Trigonal AuNiPdSb from first principles

This crystal was derived from AgCuPdSn (P3m1; itself made from Ag3Sn by substitution) by replacing Cu by Ni, then replacing Ag by Au, then replacing Sn by Sb.

PBEsol: plane-wave DFT (VASP), gave the structure
LAK: meta-GGA DFT (VASP), at the PBEsol geometry

Computing times, on virtual CPUs of a shared server
Method | k-points | One run
PBEsol (VASP) | 13×13×4 | 52 s on 1 CPU
LAK (VASP) | 13×13×4 | 4.8 min on 1 CPU
One run is the wall time to compute the 4-atom cell from scratch, at fixed geometry with those k-points, plus any analysis of its bands, orbitals and charges, which differs between methods.

The cell's proportions changed by 79% as it relaxed. A machine-learned potential finds that this structure, once disturbed, distorts and gains at least 106 meV per atom. The density of states is a broadened average over interpolated bands, and can be 20% or more from the value at the Fermi level itself. The properties listed below are for a state with no moment on Ni. The Fermi velocity is from interpolated bands, which at times puts it 10 to 20% too low.

data_AuNiPdSb
_symmetry_space_group_name_H-M 'P3m1'
_symmetry_Int_Tables_number 156
_cell_length_a 3.9
_cell_length_b 3.9
_cell_length_c 5.593
_cell_angle_alpha 90
_cell_angle_beta 90
_cell_angle_gamma 120
loop_
_atom_site_label
_atom_site_fract_x
_atom_site_fract_y
_atom_site_fract_z
Ni1 0 0 0.243
Pd1 0.3333 0.6667 0.4863
Au1 0 0 0.7438
Sb1 0.3333 0.6667 0.0269

Property | PBEsol | LAK
Formation energy (eV/atom) | 0.074 | n/a
Volume per atom (Å³) | 18.42 | n/a
Density of states at E_F (states/eV per atom) | 0.66 | 0.55
Mean Fermi velocity (10⁵ m/s) | 3.8 | 4.5

It has no band gap in PBEsol. With 17×17×6 k-points in place of 13×13×4, PBEsol gives a mean Fermi velocity of 4.4 × 10⁵ m/s. Local-orbital PBEsol in the program SIESTA disagrees on the formation energy, giving 0.210 eV/atom. The machine-learned potential MACE-MPA-0 has no result, as its cell changes shape by over a third as it relaxes.

In PBEsol it is unstable against its elements.